Relaxed structures: ZrPt3Se8

Biaxial strain was applied to ZrPt3Se8 in the (001) plane. Positive strain is tensile. Indices refer to the conventional cell of the ordered crystal (P2/m). On the hexagonal axes of the simpler crystal in which Zr and Pt aren't told apart, (001) is of the type {0001}. The atoms and the rest of the lattice relaxed, so that the only stress is the imposed one.

ZrPt3Se8 (P2/m), unstable to distortion according to a learned potential, relaxed in PBE+D3(BJ) (VASP):
{"group": "P2/m", "cell": {"a": 6.371, "b": 3.751, "c": 10.73, "beta": 90.79}, "sites": [["Pt", "1a", 0, 0, 0], ["Pt", "1c", 0, 0, 0.5], ["Pt", "1e", 0.5, 0.5, 0], ["Se", "2m", 0.3216, 0, 0.3541], ["Se", "2m", 0.3324, 0, 0.8768], ["Se", "2n", 0.1494, 0.5, 0.6375], ["Se", "2n", 0.1665, 0.5, 0.1212], ["Zr", "1h", 0.5, 0.5, 0.5]]}

ZrPt3Se8 (P2/m), unstable to distortion according to a learned potential, relaxed in vdW-DF (SIESTA) (doubtful: it relaxed to a cell whose proportions differ from the given one's by over 8%):
{"group": "P2/m", "cell": {"a": 6.531, "b": 3.841, "c": 12.485, "beta": 91.03}, "sites": [["Pt", "1a", 0, 0, 0], ["Pt", "1c", 0, 0, 0.5], ["Pt", "1e", 0.5, 0.5, 0], ["Se", "2m", 0.3224, 0, 0.3717], ["Se", "2m", 0.3313, 0, 0.8882], ["Se", "2n", 0.1523, 0.5, 0.6224], ["Se", "2n", 0.1682, 0.5, 0.1117], ["Zr", "1h", 0.5, 0.5, 0.5]]}

ZrPt3Se8 (P2/m), -0.8% biaxial strain in the (001) plane, relaxed in PBE+D3(BJ) (VASP):
{"group": "P2/m", "cell": {"a": 6.321, "b": 3.722, "c": 10.853, "beta": 90.86}, "sites": [["Pt", "1a", 0, 0, 0], ["Pt", "1c", 0, 0, 0.5], ["Pt", "1e", 0.5, 0.5, 0], ["Se", "2m", 0.3218, 0, 0.3541], ["Se", "2m", 0.3322, 0, 0.8767], ["Se", "2n", 0.1494, 0.5, 0.6375], ["Se", "2n", 0.1667, 0.5, 0.1216], ["Zr", "1h", 0.5, 0.5, 0.5]]}

ZrPt3Se8 (P2/m), -0.8% biaxial strain in the (001) plane, relaxed in vdW-DF (SIESTA) (doubtful: it relaxed to a cell whose proportions differ from the given one's by over 8%):
{"group": "P2/m", "cell": {"a": 6.478, "b": 3.81, "c": 12.599, "beta": 91.0}, "sites": [["Pt", "1a", 0, 0, 0], ["Pt", "1c", 0, 0, 0.5], ["Pt", "1e", 0.5, 0.5, 0], ["Se", "2m", 0.3229, 0, 0.3716], ["Se", "2m", 0.3314, 0, 0.888], ["Se", "2n", 0.1522, 0.5, 0.6225], ["Se", "2n", 0.1681, 0.5, 0.1119], ["Zr", "1h", 0.5, 0.5, 0.5]]}

ZrPt3Se8 (P2/m), +0.8% biaxial strain in the (001) plane, relaxed in PBE+D3(BJ) (VASP):
{"group": "P2/m", "cell": {"a": 6.422, "b": 3.782, "c": 10.607, "beta": 90.72}, "sites": [["Pt", "1a", 0, 0, 0], ["Pt", "1c", 0, 0, 0.5], ["Pt", "1e", 0.5, 0.5, 0], ["Se", "2m", 0.3213, 0, 0.3541], ["Se", "2m", 0.3325, 0, 0.8769], ["Se", "2n", 0.1493, 0.5, 0.6374], ["Se", "2n", 0.1662, 0.5, 0.1209], ["Zr", "1h", 0.5, 0.5, 0.5]]}

ZrPt3Se8 (P2/m), +0.8% biaxial strain in the (001) plane, relaxed in vdW-DF (SIESTA) (doubtful: it relaxed to a cell whose proportions differ from the given one's by over 8%):
{"group": "P2/m", "cell": {"a": 6.583, "b": 3.872, "c": 12.376, "beta": 91.06}, "sites": [["Pt", "1a", 0, 0, 0], ["Pt", "1c", 0, 0, 0.5], ["Pt", "1e", 0.5, 0.5, 0], ["Se", "2m", 0.3219, 0, 0.3718], ["Se", "2m", 0.3311, 0, 0.8884], ["Se", "2n", 0.1524, 0.5, 0.6222], ["Se", "2n", 0.1684, 0.5, 0.1114], ["Zr", "1h", 0.5, 0.5, 0.5]]}

ZrPt3Se8 (P2/m), +1.6% biaxial strain in the (001) plane, relaxed in PBE+D3(BJ) (VASP):
{"group": "P2/m", "cell": {"a": 6.473, "b": 3.812, "c": 10.486, "beta": 90.62}, "sites": [["Pt", "1a", 0, 0, 0], ["Pt", "1c", 0, 0, 0.5], ["Pt", "1e", 0.5, 0.5, 0], ["Se", "2m", 0.3211, 0, 0.3543], ["Se", "2m", 0.3328, 0, 0.877], ["Se", "2n", 0.1492, 0.5, 0.6373], ["Se", "2n", 0.1659, 0.5, 0.1206], ["Zr", "1h", 0.5, 0.5, 0.5]]}

ZrPt3Se8 (P2/m), +1.6% biaxial strain in the (001) plane, relaxed in vdW-DF (SIESTA) (doubtful: it relaxed to a cell whose proportions differ from the given one's by over 8%):
{"group": "P2/m", "cell": {"a": 6.635, "b": 3.902, "c": 12.272, "beta": 91.04}, "sites": [["Pt", "1a", 0, 0, 0], ["Pt", "1c", 0, 0, 0.5], ["Pt", "1e", 0.5, 0.5, 0], ["Se", "2m", 0.3216, 0, 0.372], ["Se", "2m", 0.3312, 0, 0.8887], ["Se", "2n", 0.1524, 0.5, 0.6221], ["Se", "2n", 0.1683, 0.5, 0.1111], ["Zr", "1h", 0.5, 0.5, 0.5]]}

ZrPt3Se8 (P2/m), +1.6% biaxial strain in the (001) plane, other dimensions held, relaxed in PBE+D3(BJ) (VASP):
{"group": "P2/m", "cell": {"a": 6.473, "b": 3.812, "c": 10.729, "beta": 90.8}, "sites": [["Pt", "1a", 0, 0, 0], ["Pt", "1c", 0, 0, 0.5], ["Pt", "1e", 0.5, 0.5, 0], ["Se", "2m", 0.3199, 0, 0.3569], ["Se", "2m", 0.3322, 0, 0.8796], ["Se", "2n", 0.149, 0.5, 0.6347], ["Se", "2n", 0.1666, 0.5, 0.1187], ["Zr", "1h", 0.5, 0.5, 0.5]]}

ZrPt3Se8 (P2/m), +1.6% biaxial strain in the (001) plane, other dimensions held, relaxed in vdW-DF (SIESTA) (doubtful: it relaxed to a cell whose proportions differ from the given one's by over 8%):
{"group": "P2/m", "cell": {"a": 6.635, "b": 3.902, "c": 12.483, "beta": 90.89}, "sites": [["Pt", "1a", 0, 0, 0], ["Pt", "1c", 0, 0, 0.5], ["Pt", "1e", 0.5, 0.5, 0], ["Se", "2m", 0.3221, 0, 0.3738], ["Se", "2m", 0.3317, 0, 0.8905], ["Se", "2n", 0.1517, 0.5, 0.6201], ["Se", "2n", 0.1678, 0.5, 0.1095], ["Zr", "1h", 0.5, 0.5, 0.5]]}
